CaHgF4 (P4/nmm)

This crystal was built from CaF2 (Fm-3m) by making a 2 + 2 superlattice of Ca and Hg (001) planes.

Method
The geometry is from r2SCAN (VASP, 520 eV cutoff) under symmetry constraints. Single-point runs followed with the hybrid HSE06 (Quantum ESPRESSO).

Computing times, on virtual CPUs of a shared Intel Xeon server
Method | k-points | One run
r2SCAN (VASP) | 6×6×2 | not given
GLLB-SC (GPAW) | 6×6×2 | 3.6 min on 2 CPUs
DSH (VASP) | 4×4×1 | not given
HSE06 (Quantum ESPRESSO) | 4×4×1 | not given
One run is the wall time to compute the 12-atom cell from scratch, at fixed geometry with those k-points, plus any analysis of its bands, orbitals and charges, which differs between methods. One run of DSH (VASP) leaves out the run for its permittivity.

Spin-orbit coupling is left out of the properties listed below, though the crystal holds Hg. For the thermal conductivity, force constants were fitted to randomly displaced supercells, with k-meshes of their own, for the phonons' Boltzmann equation with three-phonon, four-phonon and isotope scattering. The crystal is perfect, ordered and at its 0 K volume, and conduction and scattering by electrons are left out. With r2SCAN or PBEsol, half of about 90 measured crystals came within a fifth and nine in ten within a factor of 2, not counting the softest and most anharmonic, for which no value is given. Heat that tunnels between modes is added, by Wigner's formula. Where no program gave Born charges under r2SCAN, PBEsol's were used, which in eleven tests changed a value by up to 4%. Where vibrations are sensitive to thermal motion, as here, PBEsol has typically come out a sixth too low. A random alloy can conduct several times less than an ordered one, and tens of times less if its masses differ widely. A learned potential lacks long-range dipole forces, and is typically 10 to 25% from DFT.

Structure
The crystal is tetragonal (P4/nmm). Its primitive cell in fractional coordinates:
a, b, c = 3.893, 3.893, 11.046 Å; α, β, γ = 90°, 90°, 90°
F 0 0.5 0.875
F 0 0.5 0.375
F 0.5 0 0.1308
F 0.5 0 0.6192
F 0.5 0 0.875
F 0.5 0 0.375
F 0 0.5 0.1308
F 0 0.5 0.6192
Hg 0 0 0.0021
Hg 0.5 0.5 0.7479
Ca 0 0 0.4975
Ca 0.5 0.5 0.2525

Stability
At 0 K, r2SCAN finds no imaginary vibration at the zone centre.

Properties
Band gap (eV): r2SCAN gives 2.59, HSE06 gives 3.79
Formation energy (eV/atom): r2SCAN gives −2.934
Volume per atom (Å³): r2SCAN gives 13.95
Mean lattice thermal conductivity at 300 K (W/(m K)): r2SCAN gives 2.77

In r2SCAN the gap is direct in this ordered cell; the valence edge is mainly F p and Hg d; the conduction edge is mainly Hg s. The hybrid DSH in the program VASP disagrees on the band gap, giving 6.51 eV. TASK in the program GPAW has no result, as it didn't converge within the allowed steps.